Orthorhombic KMnFeAs2 from first principles

The starting structure is that of KFe2As2 (I4/mmm), with 1/2 of the Fe replaced by Mn in one ordered arrangement.

We optimised the atoms and lattice with plane-wave PBEsol in VASP, keeping the symmetry. For comparison we relaxed it with the machine-learned potential PET-OMat-S.

Computing times, on virtual CPUs of a shared server
Method | k-points | One run
PBEsol (VASP) | 7×7×6 | 3.5 min on 12 CPUs
PET-OMat-S | n/a | under 1 s on 1 CPU
One run is the wall time to compute the 10-atom cell from scratch, at fixed geometry with those k-points, plus any analysis of its bands, orbitals and charges, which differs between methods.

The density of states is a broadened average over interpolated bands, and can be 20% or more from the value at the Fermi level itself. The formation energy's elemental references include antiferromagnetic fcc Mn. The spins were started parallel, and another order may lie lower.

Property | Method and value
Formation energy (eV/atom) | PBEsol gives −0.306, PET-OMat-S gives −0.309
Spin moment per atom (μB) | PBEsol gives 0.54
Volume per atom (Å³) | PBEsol gives 19.11, PET-OMat-S gives 20.63
Bulk modulus (GPa) | PET-OMat-S gives 26
Density of states at E_F (states/eV per atom) | PBEsol gives 0.64

It has no band gap in PBEsol, and the states at the Fermi level are mainly Mn d and Fe d.

At 0 K, PET-OMat-S finds no imaginary vibration in a supercell of 80 atoms.

Orthorhombic, Cmme (No. 67), with a = 5.166 Å, b = 14.291 Å, c = 5.178 Å
K 4g (0, 1/4, 0.749)
Mn 4b (1/4, 0, 1/2)
Fe 4a (1/4, 0, 0)
As 8m (0, 0.1035, 0.246)